Computed properties of InAu2Sb (Amm2)

The starting structure is a calculated one from the Alexandria database (agm003191375).

Method
r2SCAN: meta-GGA DFT (VASP), gave the structure
PBEsol: plane-wave DFT (VASP), relaxed for itself
PET-OMAD-S: machine-learned potential, relaxed for itself
BEEF-vdW: plane-wave DFT (VASP), relaxed for itself

Computing times, on virtual CPUs of a shared Intel Xeon server
Method | k-points | One run
r2SCAN (VASP) | 9×10×10 | not given
r2SCAN (GPAW) | 9×10×10 | 3.4 min on 8 CPUs
PBEsol (VASP) | 9×10×10 | not given
BEEF-vdW (VASP) | 9×10×10 | not given
r2SCAN+D4 (VASP) | 9×10×10 | not given
HSE06 (VASP) | 8×10×10 | not given
PET-OMAD-S | n/a | under 1 s on 1 CPU
One run is the wall time to compute the 4-atom cell from scratch, at fixed geometry with those k-points, plus any analysis of its bands, orbitals and charges, which differs between methods. HSE06 (VASP) takes its exact exchange from every second k-point along each axis.

A machine-learned potential finds that this structure, once disturbed, distorts and gains at least 10 meV per atom. BEEF-vdW is a GGA with nonlocal correlation for dispersion forces, fitted with surface chemistry in mind. The density of states is a broadened average over interpolated bands, and can be 20% or more from the value at the Fermi level itself. The k-mesh alone can make changes of about 3% in the density of states, so its trend here is hardly resolved.

Structure
The crystal is orthorhombic (Amm2). Its primitive cell in POSCAR format:
InAu2Sb
1.0
4.0383 0 0
0 2.0043 5.4171
0 -2.0043 5.4171
In Sb Au
1 1 2
Direct
0 0.2625 0.2625
0.5 0.5473 0.5473
0 0.0004 0.0004
0.5 0.8033 0.8033

Stability
At 0 K, PET-OMAD-S finds almost no stiffness against one strain.

Properties
Formation energy (eV/atom): r2SCAN gives −0.121, PBEsol gives −0.138, PET-OMAD-S gives −0.128, BEEF-vdW gives −0.090
Volume per atom (Å³): r2SCAN gives 21.92, PBEsol gives 21.27, PET-OMAD-S gives 21.16, BEEF-vdW gives 23.47
Density of states within 0.4 eV of E_F (states/eV per atom): r2SCAN gives 0.37, PBEsol gives 0.38, BEEF-vdW gives 0.41

It has no band gap in r2SCAN. It has none in HSE06 either.